Crystal record: Ru7RhNi2 (P3m1)

Ru7RhNi2 was derived from Ru7PtNi2 (P3m1; itself made from Ru by substitution) by replacing Pt by Rh.

The geometry is from r2SCAN (our DFT code, 500 eV cutoff) under symmetry constraints. Single-point runs followed with the hybrid HSE06 (our DFT code). Values from the machine-learned potential PET-OMat-S follow a separate relaxation.

Computing times, on virtual CPUs of a shared AMD EPYC server
Method | k-points | One run
r2SCAN (our DFT code) | 15×15×2 | 2 min on 1 CPU
r2SCAN (VASP) | 15×15×2 | not given
TM (VASP) | 15×15×2 | not given
r2SCAN (our DFT code, second run) | 15×15×2 | 63 s on 1 CPU
HSE06 (our DFT code) | 14×14×2 | 1.7 min on 12 CPUs
PET-OMat-S | n/a | under 1 s on 1 CPU
One run is the wall time to compute the 10-atom cell from scratch, at fixed geometry with those k-points, plus any analysis of its bands, orbitals and charges, which differs between methods.

The properties listed below are for a state with no moment on Ni. HSE06 tends to make a metal's bands too wide and its moments too large, so a GGA is often nearer to measurement. The density of states is a broadened average over interpolated bands, and can be 20% or more from the value at the Fermi level itself.

The crystal is trigonal (P3m1). Its primitive cell in extended XYZ format, in Å:
10
Lattice="2.6822 0 0 -1.3411 2.3228 0 0 0 20.8968" pbc="T T T"
Ni 1.341 0.774 1.143
Ni 1.341 0.774 5.13
Ru 0 0 3.135
Ru 0 0 7.179
Ru 1.341 0.774 9.286
Ru 0 0 11.426
Ru 1.341 0.774 13.546
Ru 1.341 0.774 17.919
Ru 0 0 19.99
Rh 0 0 15.73

Property | r2SCAN | HSE06 | PET-OMat-S
Formation energy (eV/atom) | 0.078 | n/a | 0.065
Volume per atom (Å³) | 13.02 | n/a | 13.31
Bulk modulus (GPa) | n/a | n/a | 266
Density of states at E_F (states/eV per atom) | 0.96 | 0.70 | n/a

It has no band gap in r2SCAN, and the states at the Fermi level are mainly Ru d and Ni d. It has none in HSE06 either.

At 0 K, PET-OMat-S finds no imaginary vibration at the zone centre. In r2SCAN it is unstable against its elements.